Relaxed structures: PbSnSSe

Hydrostatic pressure was applied to PbSnSSe. The atoms and the lattice relaxed at each pressure.

PbSnSSe (R3m), relaxed in r2SCAN (VASP):
{"group": "R3m", "cell": {"a": 4.241, "c": 20.777}, "sites": [["Pb", "3a", 0, 0, 0.4969], ["S", "3a", 0, 0, 0.7472], ["Se", "3a", 0, 0, 0.2527], ["Sn", "3a", 0, 0, 0.0033]]}

PbSnSSe (R3m), at 1.5 GPa, relaxed in r2SCAN (VASP):
{"group": "R3m", "cell": {"a": 4.203, "c": 20.596}, "sites": [["Pb", "3a", 0, 0, 0.5025], ["S", "3a", 0, 0, 0.2537], ["Se", "3a", 0, 0, 0.7478], ["Sn", "3a", 0, 0, 0.996]]}

PbSnSSe (R3m), at 1.5 GPa, relaxed in PBEsol (VASP):
{"group": "R3m", "cell": {"a": 4.155, "c": 20.348}, "sites": [["Pb", "3a", 0, 0, 0.5033], ["S", "3a", 0, 0, 0.2531], ["Se", "3a", 0, 0, 0.7472], ["Sn", "3a", 0, 0, 0.9964]]}

PbSnSSe (R3m), at 3 GPa, relaxed in r2SCAN (VASP):
{"group": "R3m", "cell": {"a": 4.171, "c": 20.422}, "sites": [["Pb", "3a", 0, 0, 0.5031], ["S", "3a", 0, 0, 0.2532], ["Se", "3a", 0, 0, 0.7472], ["Sn", "3a", 0, 0, 0.9965]]}

PbSnSSe (R3m), at 4.5 GPa, relaxed in r2SCAN (VASP):
{"group": "R3m", "cell": {"a": 4.141, "c": 20.281}, "sites": [["Pb", "3a", 0, 0, 0.5032], ["S", "3a", 0, 0, 0.2533], ["Se", "3a", 0, 0, 0.747], ["Sn", "3a", 0, 0, 0.9965]]}

PbSnSSe (R3m), at 4.5 GPa, relaxed in PBEsol (VASP):
{"group": "R3m", "cell": {"a": 4.095, "c": 20.055}, "sites": [["Pb", "3a", 0, 0, 0.4966], ["S", "3a", 0, 0, 0.7467], ["Se", "3a", 0, 0, 0.253], ["Sn", "3a", 0, 0, 0.0037]]}
